Relaxed structures: Ga6AlAs7

A uniaxial stress strained Ga6AlAs7 along [1-100]. Positive strain is tensile. Indices refer to the conventional cell of the ordered crystal (R3m). On the cubic axes of the simpler crystal in which Al and Ga aren't told apart, [1-100] is of the type <211>. The atoms and the rest of the lattice relaxed, so that the only stress is the imposed one.

Ga6AlAs7 (R3m), relaxed in PBEsol (VASP):
{"group": "R3m", "cell": {"a": 4.007, "c": 68.638}, "sites": [["Al", "3a", 0, 0, 0.4285], ["As", "3a", 0, 0, 0.0356], ["As", "3a", 0, 0, 0.1787], ["As", "3a", 0, 0, 0.3214], ["As", "3a", 0, 0, 0.4644], ["As", "3a", 0, 0, 0.6071], ["As", "3a", 0, 0, 0.75], ["As", "3a", 0, 0, 0.8929], ["Ga", "3a", 0, 0, 0.143], ["Ga", "3a", 0, 0, 0.2857], ["Ga", "3a", 0, 0, 0.5714], ["Ga", "3a", 0, 0, 0.7142], ["Ga", "3a", 0, 0, 0.8572], ["Ga", "3a", 0, 0, 0.9999]]}

Ga6AlAs7 (R3m), -3% uniaxial strain along [1-100], relaxed in PBEsol (VASP):
{"group": "Cm", "cell": {"a": 6.731, "b": 4.048, "c": 23.125, "beta": 96.35}, "sites": [["Al", "2a", 0.0732, 0.5, 0.7142], ["As", "2a", 0.0347, 0.5, 0.6072], ["As", "2a", 0.1056, 0, 0.3216], ["As", "2a", 0.1771, 0.5, 0.0361], ["As", "2a", 0.2484, 0, 0.7505], ["As", "2a", 0.3195, 0.5, 0.4642], ["As", "2a", 0.3912, 0, 0.1789], ["As", "2a", 0.463, 0.5, 0.8934], ["Ga", "2a", 0.0015, 0, 0.9999], ["Ga", "2a", 0.1439, 0, 0.4281], ["Ga", "2a", 0.2156, 0.5, 0.1427], ["Ga", "2a", 0.2874, 0, 0.8572], ["Ga", "2a", 0.359, 0.5, 0.5707], ["Ga", "2a", 0.43, 0, 0.2854]]}

Ga6AlAs7 (R3m), -1.5% uniaxial strain along [1-100], relaxed in PBEsol (VASP):
{"group": "Cm", "cell": {"a": 6.835, "b": 4.026, "c": 23.061, "beta": 96.03}, "sites": [["Al", "2a", 0.0722, 0.5, 0.7143], ["As", "2a", 0.035, 0.5, 0.607], ["As", "2a", 0.1065, 0, 0.3214], ["As", "2a", 0.1778, 0.5, 0.036], ["As", "2a", 0.2492, 0, 0.7503], ["As", "2a", 0.3206, 0.5, 0.4641], ["As", "2a", 0.3922, 0, 0.1787], ["As", "2a", 0.4636, 0.5, 0.8932], ["Ga", "2a", 0.0007, 0, 0.0001], ["Ga", "2a", 0.1435, 0, 0.4283], ["Ga", "2a", 0.215, 0.5, 0.1428], ["Ga", "2a", 0.2865, 0, 0.8573], ["Ga", "2a", 0.3578, 0.5, 0.5709], ["Ga", "2a", 0.4294, 0, 0.2856]]}

Ga6AlAs7 (R3m), +1.5% uniaxial strain along [1-100], relaxed in PBEsol (VASP):
{"group": "Cm", "cell": {"a": 7.044, "b": 3.989, "c": 22.928, "beta": 95.55}, "sites": [["Al", "2a", 0.0708, 0.5, 0.7146], ["As", "2a", 0.0362, 0.5, 0.6068], ["As", "2a", 0.1078, 0, 0.3212], ["As", "2a", 0.1792, 0.5, 0.0357], ["As", "2a", 0.2507, 0, 0.7498], ["As", "2a", 0.3219, 0.5, 0.4639], ["As", "2a", 0.3934, 0, 0.1784], ["As", "2a", 0.465, 0.5, 0.8929], ["Ga", "2a", 0.1422, 0, 0.4286], ["Ga", "2a", 0.2136, 0.5, 0.1431], ["Ga", "2a", 0.2852, 0, 0.8575], ["Ga", "2a", 0.3564, 0.5, 0.5712], ["Ga", "2a", 0.428, 0, 0.2859], ["Ga", "2a", 0.4995, 0.5, 0.0004]]}

Ga6AlAs7 (R3m), +3% uniaxial strain along [1-100], relaxed in PBEsol (VASP):
{"group": "Cm", "cell": {"a": 7.148, "b": 3.974, "c": 22.86, "beta": 95.36}, "sites": [["Al", "2a", 0.0702, 0.5, 0.7148], ["As", "2a", 0.0365, 0.5, 0.6067], ["As", "2a", 0.1083, 0, 0.321], ["As", "2a", 0.1797, 0.5, 0.0355], ["As", "2a", 0.2514, 0, 0.7496], ["As", "2a", 0.3223, 0.5, 0.4637], ["As", "2a", 0.3939, 0, 0.1782], ["As", "2a", 0.4657, 0.5, 0.8927], ["Ga", "2a", 0.1416, 0, 0.4288], ["Ga", "2a", 0.2131, 0.5, 0.1433], ["Ga", "2a", 0.285, 0, 0.8576], ["Ga", "2a", 0.3557, 0.5, 0.5714], ["Ga", "2a", 0.4276, 0, 0.286], ["Ga", "2a", 0.4989, 0.5, 0.0005]]}

Ga6AlAs7 (R3m), +3% uniaxial strain along [1-100], other dimensions held, relaxed in PBEsol (VASP):
{"group": "Cm", "cell": {"a": 7.148, "b": 4.007, "c": 23.003, "beta": 95.95}, "sites": [["Al", "2a", 0.07, 0.5, 0.7148], ["As", "2a", 0.0367, 0.5, 0.6067], ["As", "2a", 0.1083, 0, 0.3211], ["As", "2a", 0.1797, 0.5, 0.0355], ["As", "2a", 0.251, 0, 0.7497], ["As", "2a", 0.3223, 0.5, 0.4638], ["As", "2a", 0.394, 0, 0.1783], ["As", "2a", 0.4655, 0.5, 0.8928], ["Ga", "2a", 0.1417, 0, 0.4288], ["Ga", "2a", 0.2134, 0.5, 0.1432], ["Ga", "2a", 0.2848, 0, 0.8576], ["Ga", "2a", 0.3559, 0.5, 0.5714], ["Ga", "2a", 0.4277, 0, 0.286], ["Ga", "2a", 0.4991, 0.5, 0.0005]]}
